Relaxed structures: GaAlN2

In GaAlN2, every Ga atom was replaced by B, Ti or Y. Each began in the structure of GaAlN2, and the atoms and the lattice relaxed within its symmetry.

TiAlN2 (P-4m2), held on the lattice of GaAlN2, relaxed in PBEsol (VASP):
{"group": "P-4m2", "cell": {"a": 3.142, "c": 4.423}, "sites": [["Al", "1c", 0.5, 0.5, 0.5], ["N", "2g", 0, 0.5, 0.2601], ["Ti", "1a", 0, 0, 0]]}
